Computed properties of SnHf3CGe3 (P3m1)

SnHf3CGe3 was modelled from SnSi3CGe3 (P3m1; itself made from SiGe by substitution) by replacing Si by Pb, then replacing Pb by Hf.

Method
Our DFT code relaxed the cell in r2SCAN, with our DFT code's soft PAW datasets, plane waves to 500 eV, Gaussian smearing of 0.1 eV. A copy was also relaxed with the hybrid HSE06 (our DFT code) and PBEsol (our DFT code).

Computing times, on virtual CPUs of a shared AMD EPYC server
Method | k-points | One run
r2SCAN (our DFT code) | 10×10×3 | 2.1 min on 1 CPU
PBEsol (our DFT code) | 10×10×3 | 61 s on 1 CPU
TPSS (VASP) | 10×10×3 | not given
MS-B86bl (VASP) | 10×10×3 | not given
HSE06 (our DFT code) | 8×8×3 | 73 s on 8 CPUs
HISS+SOC (our DFT code) | 8×8×3 | 4.9 min on 16 CPUs
One run is the wall time to compute the 8-atom cell from scratch, at fixed geometry with those k-points, plus any analysis of its bands, orbitals and charges, which differs between methods.

A machine-learned potential finds that this structure, once disturbed, distorts and gains at least 482 meV per atom. The formation energy's elemental references include diamond-cubic C. HSE06 tends to make a metal's bands too wide and its moments too large, so a GGA is often nearer to measurement. The density of states is a broadened average over interpolated bands, and can be 20% or more from the value at the Fermi level itself.

Properties
Method | Formation energy (eV/atom) | Volume per atom (Å³) | Density of states at E_F (states/eV per atom) | Highest phonon at Γ (cm⁻¹)
r2SCAN | 0.424 | 24.77 | 0.15 | 649
HSE06 | 0.508 | 24.85 | 0.10 | 664
PBEsol | 0.531 | 23.61 | 0.40 | 611

It has no band gap in r2SCAN, and the states at the Fermi level are mainly Ge p and Hf d. It has none in HSE06 or HISS+SOC either. The machine-learned potential PET-OMAD-S has no result, as it relaxes the crystal to another structure.

Stability
At 0 K, r2SCAN finds it unstable, with imaginary vibration at the zone centre (down to 26i cm⁻¹). In r2SCAN it is unstable against its elements.

Structure
data_SnHf3CGe3
_symmetry_space_group_name_H-M 'P3m1'
_symmetry_Int_Tables_number 156
_cell_length_a 4.064
_cell_length_b 4.064
_cell_length_c 13.854
_cell_angle_alpha 90
_cell_angle_beta 90
_cell_angle_gamma 120
loop_
_atom_site_label
_atom_site_fract_x
_atom_site_fract_y
_atom_site_fract_z
C1 0 0 0.5039
Hf1 0 0 0.192
Hf2 0.3333 0.6667 0.9242
Hf3 0 0 0.6562
Ge1 0.3333 0.6667 0.2718
Ge2 0 0 0.0028
Ge3 0.3333 0.6667 0.7362
Sn1 0.3333 0.6667 0.463